Crystal record: BaPbSn2Se6 (P4/mmm)

This crystal was built from BaPbSn2O6 (P4/mmm; itself made from BaTiO3 by substitution) by replacing O by Se.

We optimised the atoms and lattice with plane-wave PBEsol in VASP, keeping the symmetry. For comparison we relaxed it with the machine-learned potential SevenNet-l3i5.

Computing times, on virtual CPUs of a shared server
Method | k-points | One run
PBEsol (VASP) | 7×7×4 | 4.4 min on 2 CPUs
LAK (VASP) | 7×7×4 | 5.6 min on 6 CPUs
HSEsol (VASP) | 4×4×2 | 8.3 min on 16 CPUs
SevenNet-l3i5 | n/a | under 1 s on 1 CPU
One run is the wall time to compute the 10-atom cell from scratch, at fixed geometry with those k-points, plus any analysis of its bands, orbitals and charges, which differs between methods.

A machine-learned potential finds that this structure, once disturbed, distorts and gains at least 175 meV per atom. The density of states is a broadened average over interpolated bands, and can be 20% or more from the value at the Fermi level itself.

The crystal is tetragonal (P4/mmm). Its primitive cell in extended XYZ format, in Å:
10
Lattice="5.2108 0 0 0 0 -5.2108 0 10.6082 0" pbc="T T T"
Se 0 0 0
Se 2.605 7.442 0
Se 0 7.442 -2.605
Se 0 5.304 0
Se 2.605 3.166 0
Se 0 3.166 -2.605
Sn 0 7.979 0
Sn 0 2.629 0
Ba 2.605 0 -2.605
Pb 2.605 5.304 -2.605

At 0 K, SevenNet-l3i5 finds it unstable against strain.

Formation energy (eV/atom): PBEsol gives −0.467, SevenNet-l3i5 gives −0.506
Volume per atom (Å³): PBEsol gives 28.80, SevenNet-l3i5 gives 29.22
Density of states at E_F (states/eV per atom): PBEsol gives 0.40

It has no band gap in PBEsol, and the states at the Fermi level are mainly Se p. With 9×9×5 k-points in place of 7×7×4, PBEsol gives a density of states at E_F of 0.44 states/eV per atom.